Relaxed structures: TaIr2Cu

One point defect at a time was put into TaIr2Cu: Cu vacancy; Ta-on-Cu antisite. The perfect cell has 32 atoms. Its lattice was held, and the atoms relaxed.

TaIr2Cu (P4/mmm), relaxed in PBEsol:
{"group": "P4/mmm", "cell": {"a": 3.969, "c": 3.6}, "sites": [["Cu", "1c", 0.5, 0.5, 0], ["Ir", "2e", 0, 0.5, 0.5], ["Ta", "1a", 0, 0, 0]]}

A neutral Cu vacancy in TaIr2Cu (P4/mmm), 32-atom cell, relaxed in r2SCAN:
{"group": "I4/mmm", "cell": {"a": 7.995, "c": 14.363}, "sites": [["Cu", "2a", 0, 0, 0], ["Cu", "4c", 0, 0.5, 0], ["Cu", "4d", 0, 0.5, 0.25], ["Cu", "4e", 0, 0, 0.2501], ["Ir", "16n", 0, 0.2491, 0.3747], ["Ir", "16n", 0, 0.2496, 0.1241], ["Ta", "8f", 0.25, 0.25, 0.25], ["Ta", "8h", 0.2439, 0.2439, 0.5]]}

A neutral Cu vacancy in TaIr2Cu (P4/mmm), 32-atom cell, relaxed in PBEsol:
{"group": "I4/mmm", "cell": {"a": 7.937, "c": 14.4}, "sites": [["Cu", "2a", 0, 0, 0], ["Cu", "4c", 0, 0.5, 0], ["Cu", "4d", 0, 0.5, 0.25], ["Cu", "4e", 0, 0, 0.25], ["Ir", "16n", 0, 0.249, 0.3748], ["Ir", "16n", 0, 0.2497, 0.1241], ["Ta", "8f", 0.25, 0.25, 0.25], ["Ta", "8h", 0.2441, 0.2441, 0.5]]}

A neutral Ta-on-Cu antisite in TaIr2Cu (P4/mmm), 32-atom cell, relaxed in r2SCAN:
{"group": "I4/mmm", "cell": {"a": 7.995, "c": 14.363}, "sites": [["Cu", "2a", 0, 0, 0], ["Cu", "4c", 0, 0.5, 0], ["Cu", "4d", 0, 0.5, 0.25], ["Cu", "4e", 0, 0, 0.2504], ["Ir", "16n", 0, 0.2505, 0.1264], ["Ir", "16n", 0, 0.2556, 0.3738], ["Ta", "2b", 0, 0, 0.5], ["Ta", "8f", 0.25, 0.25, 0.25], ["Ta", "8h", 0.2462, 0.2462, 0]]}

A neutral Ta-on-Cu antisite in TaIr2Cu (P4/mmm), 32-atom cell, relaxed in PBEsol:
{"group": "I4/mmm", "cell": {"a": 7.937, "c": 14.4}, "sites": [["Cu", "2a", 0, 0, 0], ["Cu", "4c", 0, 0.5, 0], ["Cu", "4d", 0, 0.5, 0.25], ["Cu", "4e", 0, 0, 0.2504], ["Ir", "16n", 0, 0.2504, 0.1264], ["Ir", "16n", 0, 0.2556, 0.374], ["Ta", "2b", 0, 0, 0.5], ["Ta", "8f", 0.25, 0.25, 0.25], ["Ta", "8h", 0.2463, 0.2463, 0]]}
